Relaxed structures: Ba4Zn3Ge

In Ba4Zn3Ge, one Ge atom in 4 was replaced by Al or Sn. All runs used one cell of 32 atoms, in which the atoms and the lattice relaxed.

Ba4Zn3Ge (Pmm2), relaxed in r2SCAN:
{"group": "Pmm2", "cell": {"a": 4.592, "b": 5.224, "c": 11.409}, "sites": [["Ba", "1a", 0, 0, 0.003], ["Ba", "1b", 0, 0.5, 0.5034], ["Ba", "1c", 0.5, 0, 0.7129], ["Ba", "1d", 0.5, 0.5, 0.21], ["Ge", "1d", 0.5, 0.5, 0.914], ["Zn", "1a", 0, 0, 0.3128], ["Zn", "1b", 0, 0.5, 0.8097], ["Zn", "1c", 0.5, 0, 0.4]]}

Ba4Zn3Ge (Pmm2), relaxed in PBEsol:
{"group": "Pmm2", "cell": {"a": 4.496, "b": 5.155, "c": 11.12}, "sites": [["Ba", "1a", 0, 0, 0.0048], ["Ba", "1b", 0, 0.5, 0.5051], ["Ba", "1c", 0.5, 0, 0.7114], ["Ba", "1d", 0.5, 0.5, 0.2091], ["Ge", "1d", 0.5, 0.5, 0.9114], ["Zn", "1a", 0, 0, 0.3107], ["Zn", "1b", 0, 0.5, 0.8091], ["Zn", "1c", 0.5, 0, 0.404]]}

Al substituting for Ge in Ba4Zn3Ge (Pmm2), 1 in 4, relaxed in r2SCAN:
{"group": "Fmm2", "cell": {"a": 10.599, "b": 18.43, "c": 22.547}, "sites": [["Al", "4a", 0, 0, 0.9279], ["Ba", "4a", 0, 0, 0.2681], ["Ba", "4a", 0, 0, 0.7704], ["Ba", "8b", 0.25, 0.25, 0.0187], ["Ba", "8c", 0, 0.1235, 0.1201], ["Ba", "8c", 0, 0.1271, 0.624], ["Ba", "8c", 0, 0.2493, 0.7702], ["Ba", "8d", 0.2366, 0, 0.5219], ["Ba", "16e", 0.2444, 0.1255, 0.3724], ["Ge", "4a", 0, 0, 0.4166], ["Ge", "8c", 0, 0.2498, 0.4201], ["Zn", "8b", 0.25, 0.25, 0.1748], ["Zn", "8c", 0, 0.1242, 0.4707], ["Zn", "8c", 0, 0.1274, 0.9674], ["Zn", "8d", 0.2469, 0, 0.6758], ["Zn", "16e", 0.2484, 0.1252, 0.2171]]}

Al substituting for Ge in Ba4Zn3Ge (Pmm2), 1 in 4, relaxed in PBEsol:
{"group": "Fmm2", "cell": {"a": 10.379, "b": 18.073, "c": 22.157}, "sites": [["Al", "4a", 0, 0, 0.9254], ["Ba", "4a", 0, 0, 0.2695], ["Ba", "4a", 0, 0, 0.77], ["Ba", "8b", 0.25, 0.25, 0.0193], ["Ba", "8c", 0, 0.1244, 0.1206], ["Ba", "8c", 0, 0.1259, 0.6227], ["Ba", "8c", 0, 0.2494, 0.7706], ["Ba", "8d", 0.2426, 0, 0.5216], ["Ba", "16e", 0.2466, 0.1258, 0.3719], ["Ge", "4a", 0, 0, 0.4185], ["Ge", "8c", 0, 0.2491, 0.4205], ["Zn", "8b", 0.25, 0.25, 0.1729], ["Zn", "8c", 0, 0.1241, 0.4702], ["Zn", "8c", 0, 0.1273, 0.9695], ["Zn", "8d", 0.248, 0, 0.6737], ["Zn", "16e", 0.2492, 0.1252, 0.2186]]}

Sn substituting for Ge in Ba4Zn3Ge (Pmm2), 1 in 4, relaxed in r2SCAN:
{"group": "Fmm2", "cell": {"a": 10.467, "b": 18.52, "c": 22.957}, "sites": [["Ba", "4a", 0, 0, 0.2306], ["Ba", "4a", 0, 0, 0.7351], ["Ba", "8b", 0.25, 0.25, 0.481], ["Ba", "8c", 0, 0.1238, 0.3765], ["Ba", "8c", 0, 0.1273, 0.8761], ["Ba", "8c", 0, 0.2488, 0.7302], ["Ba", "8d", 0.2409, 0, 0.9796], ["Ba", "16e", 0.2455, 0.1261, 0.1267], ["Ge", "4a", 0, 0, 0.0833], ["Ge", "8c", 0, 0.2481, 0.0824], ["Sn", "4a", 0, 0, 0.5819], ["Zn", "8b", 0.25, 0.25, 0.3245], ["Zn", "8c", 0, 0.1242, 0.0288], ["Zn", "8c", 0, 0.1317, 0.5282], ["Zn", "8d", 0.2497, 0, 0.3254], ["Zn", "16e", 0.249, 0.125, 0.2821]]}

Sn substituting for Ge in Ba4Zn3Ge (Pmm2), 1 in 4, relaxed in PBEsol:
{"group": "Fmm2", "cell": {"a": 10.322, "b": 18.156, "c": 22.355}, "sites": [["Ba", "4a", 0, 0, 0.2706], ["Ba", "4a", 0, 0, 0.7644], ["Ba", "8b", 0.25, 0.25, 0.0198], ["Ba", "8c", 0, 0.1242, 0.1234], ["Ba", "8c", 0, 0.1266, 0.6224], ["Ba", "8c", 0, 0.2491, 0.7701], ["Ba", "8d", 0.2437, 0, 0.5212], ["Ba", "16e", 0.2466, 0.1262, 0.3722], ["Ge", "4a", 0, 0, 0.4188], ["Ge", "8c", 0, 0.2478, 0.4189], ["Sn", "4a", 0, 0, 0.9182], ["Zn", "8b", 0.25, 0.25, 0.1736], ["Zn", "8c", 0, 0.1241, 0.4708], ["Zn", "8c", 0, 0.1313, 0.9728], ["Zn", "8d", 0.2486, 0, 0.1731], ["Zn", "16e", 0.2498, 0.1251, 0.2189]]}
